LuTeCl (P4/nmm)

This crystal was modelled from CeTeCl (P4/nmm) by replacing Ce by Lu.

Method
Structure relaxed by PBEsol in our DFT code. Also run on that structure: PBEsol+SOC (VASP). Relaxed separately: the hybrid HSE06 (our DFT code) and the machine-learned potential SevenNet-l3i5.

Computing times, on virtual CPUs of a shared AMD EPYC server
Method | k-points | One run
PBEsol (our DFT code) | 9×9×5 | 38 s on 1 CPU
PBEsol+SOC (VASP) | 9×9×5 | not given
r2SCAN (our DFT code) | 9×9×5 | 32 s on 1 CPU
rMS-RPBEl (VASP) | 9×9×5 | not given
HSE03 (VASP) | 5×5×3 | not given
HSE06 (our DFT code) | 9×9×5 | 93 s on 8 CPUs
SevenNet-l3i5 | n/a | under 1 s on 1 CPU
One run is the wall time to compute the 6-atom cell from scratch, at fixed geometry with those k-points, plus any analysis of its bands, orbitals and charges, which differs between methods.

Structure
The crystal is tetragonal (P4/nmm). Its primitive cell in POSCAR format:
LuTeCl
1.0
4.2393 0 0
0 4.2393 0
0 0 7.8057
Cl Te Lu
2 2 2
Direct
0 0 0
0.5 0.5 0
0.5 0 0.6324
0 0.5 0.3676
0.5 0 0.237
0 0.5 0.763

Properties
Property | Method and value
Band gap (eV) | PBEsol gives 0.52, HSE06 gives 1.35, PBEsol+SOC gives 0.16
Formation energy (eV/atom) | PBEsol gives −1.658, HSE06 gives −1.806, SevenNet-l3i5 gives −1.596
Volume per atom (Å³) | PBEsol gives 23.38, HSE06 gives 24.37, SevenNet-l3i5 gives 24.64
Bulk modulus (GPa) | PBEsol gives 72, SevenNet-l3i5 gives 70
Harmonic-mean electron mass (m_e) | PBEsol gives 0.353, HSE06 gives 0.342
Harmonic-mean hole mass (m_e) | HSE06 gives 0.33
Shear modulus (GPa) | PBEsol gives 35, SevenNet-l3i5 gives 22
Debye temperature from elasticity (K) | PBEsol gives 243, SevenNet-l3i5 gives 195
Highest TO phonon at Γ (cm⁻¹) | PBEsol gives 284, HSE06 gives 279, SevenNet-l3i5 gives 250

In PBEsol the gap is direct; the valence edge is mainly Te p; the conduction edge is mainly Lu d.

Stability
At 0 K, PBEsol finds no imaginary vibration at the zone centre, though SevenNet-l3i5 finds it unstable, with imaginary vibration in a supercell of 24 atoms (down to 31i cm⁻¹).